Relaxed structures: NiCuAl2

In NiCuAl2, every Cu atom was replaced by Ti, Rh or Au. Each began in the structure of NiCuAl2, and the atoms and the lattice relaxed within its symmetry.

NiCuAl2 (P3m1), relaxed in r2SCAN (our DFT code):
{"group": "P3m1", "cell": {"a": 2.732, "c": 8.093}, "sites": [["Al", "1a", 0, 0, 0.4871], ["Al", "1c", "2/3", "1/3", 0.7744], ["Cu", "1b", "1/3", "2/3", 0.2406], ["Ni", "1a", 0, 0, 0.9979]]}

NiCuAl2 (P3m1), relaxed in optB88-vdW (VASP):
{"group": "P3m1", "cell": {"a": 2.78, "c": 8.109}, "sites": [["Al", "1a", 0, 0, 0.4867], ["Al", "1c", "2/3", "1/3", 0.7756], ["Cu", "1b", "1/3", "2/3", 0.2404], ["Ni", "1a", 0, 0, 0.9973]]}

NiCuAl2 (P3m1), relaxed in OFR2 (VASP):
{"group": "P3m1", "cell": {"a": 2.726, "c": 8.07}, "sites": [["Al", "1a", 0, 0, 0.4866], ["Al", "1c", "2/3", "1/3", 0.7743], ["Cu", "1b", "1/3", "2/3", 0.2404], ["Ni", "1a", 0, 0, 0.9987]]}

NiCuAl2 (P3m1), relaxed in rSCAN (VASP):
{"group": "P3m1", "cell": {"a": 2.734, "c": 8.079}, "sites": [["Al", "1a", 0, 0, 0.4871], ["Al", "1c", "2/3", "1/3", 0.7749], ["Cu", "1b", "1/3", "2/3", 0.2401], ["Ni", "1a", 0, 0, 0.9979]]}

NiCuAl2 (P3m1), relaxed in HSE06 (our DFT code):
{"group": "P3m1", "cell": {"a": 2.765, "c": 8.093}, "sites": [["Al", "1a", 0, 0, 0.4884], ["Al", "1c", "2/3", "1/3", 0.778], ["Cu", "1b", "1/3", "2/3", 0.2394], ["Ni", "1a", 0, 0, 0.9942]]}

NiCuAl2 (P3m1), relaxed in HSE12+SOC (our DFT code):
{"group": "P3m1", "cell": {"a": 2.764, "c": 8.08}, "sites": [["Al", "1a", 0, 0, 0.4887], ["Al", "1c", "2/3", "1/3", 0.7789], ["Cu", "1b", "1/3", "2/3", 0.2389], ["Ni", "1a", 0, 0, 0.9935]]}

NiTiAl2 (P3m1), relaxed in r2SCAN (our DFT code):
{"group": "P3m1", "cell": {"a": 2.794, "c": 8.567}, "sites": [["Al", "1a", 0, 0, 0.5022], ["Al", "1c", "2/3", "1/3", 0.7753], ["Ni", "1a", 0, 0, 0.99], ["Ti", "1b", "1/3", "2/3", 0.2326]]}

NiTiAl2 (P3m1), relaxed in PBEsol (our DFT code):
{"group": "P3m1", "cell": {"a": 2.787, "c": 8.552}, "sites": [["Al", "1a", 0, 0, 0.5007], ["Al", "1c", "2/3", "1/3", 0.7759], ["Ni", "1a", 0, 0, 0.9915], ["Ti", "1b", "1/3", "2/3", 0.2319]]}

NiTiAl2 (P3m1), relaxed in optB88-vdW (VASP):
{"group": "P3m1", "cell": {"a": 2.818, "c": 8.601}, "sites": [["Al", "1a", 0, 0, 0.5009], ["Al", "1c", "2/3", "1/3", 0.776], ["Ni", "1a", 0, 0, 0.9909], ["Ti", "1b", "1/3", "2/3", 0.2322]]}

NiTiAl2 (P3m1), relaxed in OFR2 (VASP):
{"group": "P3m1", "cell": {"a": 2.786, "c": 8.544}, "sites": [["Al", "1a", 0, 0, 0.5019], ["Al", "1c", "2/3", "1/3", 0.775], ["Ni", "1a", 0, 0, 0.9907], ["Ti", "1b", "1/3", "2/3", 0.2324]]}

NiTiAl2 (P3m1), relaxed in rSCAN (VASP):
{"group": "P3m1", "cell": {"a": 2.792, "c": 8.557}, "sites": [["Al", "1a", 0, 0, 0.5022], ["Al", "1c", "2/3", "1/3", 0.7757], ["Ni", "1a", 0, 0, 0.9898], ["Ti", "1b", "1/3", "2/3", 0.2323]]}

NiTiAl2 (P3m1), relaxed in HSE06 (our DFT code):
{"group": "P3m1", "cell": {"a": 2.807, "c": 8.555}, "sites": [["Al", "1a", 0, 0, 0.5002], ["Al", "1c", "2/3", "1/3", 0.7783], ["Ni", "1a", 0, 0, 0.9887], ["Ti", "1b", "1/3", "2/3", 0.2328]]}

NiTiAl2 (P3m1), relaxed in HSE12+SOC (our DFT code):
{"group": "P3m1", "cell": {"a": 2.804, "c": 8.54}, "sites": [["Al", "1a", 0, 0, 0.4999], ["Al", "1c", "2/3", "1/3", 0.7789], ["Ni", "1a", 0, 0, 0.9882], ["Ti", "1b", "1/3", "2/3", 0.2331]]}

NiRhAl2 (P3m1), relaxed in r2SCAN (our DFT code):
{"group": "P3m1", "cell": {"a": 2.779, "c": 8.091}, "sites": [["Al", "1a", 0, 0, 0.486], ["Al", "1c", "2/3", "1/3", 0.7711], ["Ni", "1a", 0, 0, 0.992], ["Rh", "1b", "1/3", "2/3", 0.251]]}

NiRhAl2 (P3m1), relaxed in PBEsol (our DFT code):
{"group": "P3m1", "cell": {"a": 2.777, "c": 8.074}, "sites": [["Al", "1a", 0, 0, 0.4854], ["Al", "1c", "2/3", "1/3", 0.7717], ["Ni", "1a", 0, 0, 0.9929], ["Rh", "1b", "1/3", "2/3", 0.25]]}

NiRhAl2 (P3m1), relaxed in optB88-vdW (VASP):
{"group": "P3m1", "cell": {"a": 2.822, "c": 8.091}, "sites": [["Al", "1a", 0, 0, 0.4855], ["Al", "1c", "2/3", "1/3", 0.7717], ["Ni", "1a", 0, 0, 0.9912], ["Rh", "1b", "1/3", "2/3", 0.2515]]}

NiRhAl2 (P3m1), relaxed in OFR2 (VASP):
{"group": "P3m1", "cell": {"a": 2.77, "c": 8.077}, "sites": [["Al", "1a", 0, 0, 0.4864], ["Al", "1c", "2/3", "1/3", 0.7708], ["Ni", "1a", 0, 0, 0.9927], ["Rh", "1b", "1/3", "2/3", 0.2501]]}

NiRhAl2 (P3m1), relaxed in rSCAN (VASP):
{"group": "P3m1", "cell": {"a": 2.783, "c": 8.066}, "sites": [["Al", "1a", 0, 0, 0.4859], ["Al", "1c", "2/3", "1/3", 0.7714], ["Ni", "1a", 0, 0, 0.9919], ["Rh", "1b", "1/3", "2/3", 0.2509]]}

NiRhAl2 (P3m1), relaxed in HSE06 (our DFT code):
{"group": "P3m1", "cell": {"a": 2.798, "c": 8.027}, "sites": [["Al", "1a", 0, 0, 0.4834], ["Al", "1c", "2/3", "1/3", 0.7742], ["Ni", "1a", 0, 0, 0.9901], ["Rh", "1b", "1/3", "2/3", 0.2523]]}

NiRhAl2 (P3m1), relaxed in HSE12+SOC (our DFT code):
{"group": "P3m1", "cell": {"a": 2.795, "c": 8.006}, "sites": [["Al", "1a", 0, 0, 0.4832], ["Al", "1c", "2/3", "1/3", 0.7747], ["Ni", "1a", 0, 0, 0.9896], ["Rh", "1b", "1/3", "2/3", 0.2525]]}

NiAuAl2 (P3m1), relaxed in r2SCAN (our DFT code):
{"group": "P3m1", "cell": {"a": 2.869, "c": 8.274}, "sites": [["Al", "1a", 0, 0, 0.5008], ["Al", "1c", "2/3", "1/3", 0.7737], ["Au", "1b", "1/3", "2/3", 0.2438], ["Ni", "1a", 0, 0, 0.9817]]}

NiAuAl2 (P3m1), relaxed in optB88-vdW (VASP):
{"group": "P3m1", "cell": {"a": 2.937, "c": 8.202}, "sites": [["Al", "1a", 0, 0, 0.4994], ["Al", "1c", "2/3", "1/3", 0.775], ["Au", "1b", "1/3", "2/3", 0.2445], ["Ni", "1a", 0, 0, 0.9811]]}

NiAuAl2 (P3m1), relaxed in OFR2 (VASP):
{"group": "P3m1", "cell": {"a": 2.859, "c": 8.243}, "sites": [["Al", "1a", 0, 0, 0.5002], ["Al", "1c", "2/3", "1/3", 0.7738], ["Au", "1b", "1/3", "2/3", 0.2433], ["Ni", "1a", 0, 0, 0.9827]]}

NiAuAl2 (P3m1), relaxed in rSCAN (VASP):
{"group": "P3m1", "cell": {"a": 2.874, "c": 8.249}, "sites": [["Al", "1a", 0, 0, 0.5007], ["Al", "1c", "2/3", "1/3", 0.7741], ["Au", "1b", "1/3", "2/3", 0.2438], ["Ni", "1a", 0, 0, 0.9814]]}

NiAuAl2 (P3m1), relaxed in HSE06 (our DFT code):
{"group": "P3m1", "cell": {"a": 2.9, "c": 8.188}, "sites": [["Al", "1a", 0, 0, 0.5001], ["Al", "1c", "2/3", "1/3", 0.7765], ["Au", "1b", "1/3", "2/3", 0.2436], ["Ni", "1a", 0, 0, 0.9797]]}

NiAuAl2 (P3m1), relaxed in HSE12+SOC (our DFT code):
{"group": "P3m1", "cell": {"a": 2.892, "c": 8.169}, "sites": [["Al", "1a", 0, 0, 0.5], ["Al", "1c", "2/3", "1/3", 0.7768], ["Au", "1b", "1/3", "2/3", 0.2436], ["Ni", "1a", 0, 0, 0.9796]]}

NiRhAl2 (P3m1), held on the lattice of NiCuAl2, relaxed in r2SCAN (our DFT code):
{"group": "P3m1", "cell": {"a": 2.732, "c": 8.093}, "sites": [["Al", "1a", 0, 0, 0.4878], ["Al", "1c", "2/3", "1/3", 0.7698], ["Ni", "1a", 0, 0, 0.9916], ["Rh", "1b", "1/3", "2/3", 0.2509]]}

NiRhAl2 (P3m1), held on the lattice of NiCuAl2, relaxed in PBEsol (our DFT code):
{"group": "P3m1", "cell": {"a": 2.735, "c": 8.07}, "sites": [["Al", "1a", 0, 0, 0.4871], ["Al", "1c", "2/3", "1/3", 0.7705], ["Ni", "1a", 0, 0, 0.9925], ["Rh", "1b", "1/3", "2/3", 0.25]]}

NiRhAl2 (P3m1), held on the lattice of NiCuAl2, relaxed in optB88-vdW (VASP):
{"group": "P3m1", "cell": {"a": 2.78, "c": 8.109}, "sites": [["Al", "1a", 0, 0, 0.4871], ["Al", "1c", "2/3", "1/3", 0.7705], ["Ni", "1a", 0, 0, 0.9909], ["Rh", "1b", "1/3", "2/3", 0.2515]]}

NiRhAl2 (P3m1), held on the lattice of NiCuAl2, relaxed in OFR2 (VASP):
{"group": "P3m1", "cell": {"a": 2.726, "c": 8.069}, "sites": [["Al", "1a", 0, 0, 0.4882], ["Al", "1c", "2/3", "1/3", 0.7695], ["Ni", "1a", 0, 0, 0.9923], ["Rh", "1b", "1/3", "2/3", 0.2501]]}

NiRhAl2 (P3m1), held on the lattice of NiCuAl2, relaxed in rSCAN (VASP):
{"group": "P3m1", "cell": {"a": 2.734, "c": 8.08}, "sites": [["Al", "1a", 0, 0, 0.4878], ["Al", "1c", "2/3", "1/3", 0.77], ["Ni", "1a", 0, 0, 0.9914], ["Rh", "1b", "1/3", "2/3", 0.2508]]}

NiRhAl2 (P3m1), held on the lattice of NiCuAl2, relaxed in HSE06 (our DFT code):
{"group": "P3m1", "cell": {"a": 2.765, "c": 8.093}, "sites": [["Al", "1a", 0, 0, 0.4845], ["Al", "1c", "2/3", "1/3", 0.7734], ["Ni", "1a", 0, 0, 0.9897], ["Rh", "1b", "1/3", "2/3", 0.2525]]}

NiRhAl2 (P3m1), held on the lattice of NiCuAl2, relaxed in HSE12+SOC (our DFT code):
{"group": "P3m1", "cell": {"a": 2.764, "c": 8.081}, "sites": [["Al", "1a", 0, 0, 0.4841], ["Al", "1c", "2/3", "1/3", 0.7741], ["Ni", "1a", 0, 0, 0.9892], ["Rh", "1b", "1/3", "2/3", 0.2526]]}
